Relaxed structures: Pd2PSb2Br

In Pd2PSb2Br, every Br atom was replaced by Cl or I. Each began in the structure of Pd2PSb2Br, and the atoms and the lattice relaxed within its symmetry.

Pd2PSb2Br (P21), relaxed in PBEsol (VASP):
{"group": "P2_1", "cell": {"a": 6.298, "b": 6.247, "c": 6.328, "beta": 96.11}, "sites": [["Br", "2a", 0.0988, 0.6473, 0.379], ["P", "2a", 0.3905, 0.8595, 0.8662], ["Pd", "2a", 0.0166, 0.7553, 0.7583], ["Pd", "2a", 0.4944, 0.7189, 0.2248], ["Sb", "2a", 0.1801, 0.403, 0.9278], ["Sb", "2a", 0.3894, 0.1159, 0.3613]]}

Pd2PSb2Br (P21), relaxed in vdW-DF (SIESTA):
{"group": "P2_1", "cell": {"a": 6.552, "b": 6.534, "c": 6.641, "beta": 96.67}, "sites": [["Br", "2a", 0.1004, 0.6438, 0.3822], ["P", "2a", 0.4011, 0.8632, 0.8669], ["Pd", "2a", 0.0233, 0.7537, 0.7691], ["Pd", "2a", 0.4977, 0.7266, 0.2255], ["Sb", "2a", 0.1669, 0.3899, 0.9157], ["Sb", "2a", 0.3896, 0.1228, 0.3573]]}

Pd2PSb2Cl (P21), relaxed in PBEsol (VASP):
{"group": "P2_1", "cell": {"a": 6.254, "b": 6.17, "c": 6.261, "beta": 96.82}, "sites": [["Cl", "2a", 0.3802, 0.3475, 0.0856], ["P", "2a", 0.1374, 0.6439, 0.6126], ["Pd", "2a", 0.2206, 0.2856, 0.4939], ["Pd", "2a", 0.2506, 0.7405, 0.9892], ["Sb", "2a", 0.0706, 0.0934, 0.8234], ["Sb", "2a", 0.3646, 0.8892, 0.3943]]}

Pd2PSb2Cl (P21), relaxed in vdW-DF (SIESTA):
{"group": "P2_1", "cell": {"a": 6.511, "b": 6.456, "c": 6.559, "beta": 96.81}, "sites": [["Cl", "2a", 0.0935, 0.6496, 0.3797], ["P", "2a", 0.3977, 0.8614, 0.8663], ["Pd", "2a", 0.0201, 0.7566, 0.7636], ["Pd", "2a", 0.4992, 0.7249, 0.2235], ["Sb", "2a", 0.1558, 0.3859, 0.907], ["Sb", "2a", 0.3929, 0.1215, 0.3599]]}

Pd2PSb2I (P21), relaxed in PBEsol (VASP):
{"group": "P2_1", "cell": {"a": 6.378, "b": 6.343, "c": 6.445, "beta": 95.64}, "sites": [["I", "2a", 0.1105, 0.6396, 0.3811], ["P", "2a", 0.3936, 0.8638, 0.8697], ["Pd", "2a", 0.0218, 0.7529, 0.7675], ["Pd", "2a", 0.4961, 0.7243, 0.2285], ["Sb", "2a", 0.182, 0.3988, 0.9244], ["Sb", "2a", 0.3855, 0.1205, 0.3568]]}

Pd2PSb2I (P21), relaxed in vdW-DF (SIESTA):
{"group": "P2_1", "cell": {"a": 6.631, "b": 6.643, "c": 6.791, "beta": 96.39}, "sites": [["I", "2a", 0.1063, 0.1387, 0.3846], ["P", "2a", 0.4027, 0.3649, 0.8687], ["Pd", "2a", 0.0259, 0.2503, 0.7778], ["Pd", "2a", 0.4968, 0.2291, 0.226], ["Sb", "2a", 0.1781, 0.8927, 0.9224], ["Sb", "2a", 0.3875, 0.6243, 0.3514]]}

Pd2PSb2I (P21), held on the lattice of Pd2PSb2Br, relaxed in r2SCAN (VASP):
{"group": "P2_1", "cell": {"a": 6.355, "b": 6.344, "c": 6.418, "beta": 96.65}, "sites": [["I", "2a", 0.111, 0.6378, 0.3836], ["P", "2a", 0.4021, 0.8662, 0.8681], ["Pd", "2a", 0.0244, 0.7514, 0.7722], ["Pd", "2a", 0.4995, 0.7294, 0.232], ["Sb", "2a", 0.1786, 0.3936, 0.9225], ["Sb", "2a", 0.3845, 0.1215, 0.355]]}

Pd2PSb2I (P21), held on the lattice of Pd2PSb2Br, relaxed in PBEsol (VASP):
{"group": "P2_1", "cell": {"a": 6.298, "b": 6.247, "c": 6.328, "beta": 96.11}, "sites": [["I", "2a", 0.1117, 0.6405, 0.3817], ["P", "2a", 0.3917, 0.8644, 0.8687], ["Pd", "2a", 0.0204, 0.7542, 0.7662], ["Pd", "2a", 0.4957, 0.7229, 0.2294], ["Sb", "2a", 0.1826, 0.3993, 0.9241], ["Sb", "2a", 0.385, 0.1187, 0.3573]]}

Pd2PSb2I (P21), held on the lattice of Pd2PSb2Br, relaxed in vdW-DF (SIESTA):
{"group": "P2_1", "cell": {"a": 6.551, "b": 6.534, "c": 6.645, "beta": 96.72}, "sites": [["I", "2a", 0.1074, 0.6398, 0.3843], ["P", "2a", 0.4003, 0.8652, 0.867], ["Pd", "2a", 0.0251, 0.752, 0.7756], ["Pd", "2a", 0.4965, 0.7267, 0.2285], ["Sb", "2a", 0.1804, 0.3942, 0.923], ["Sb", "2a", 0.3862, 0.1221, 0.3542]]}
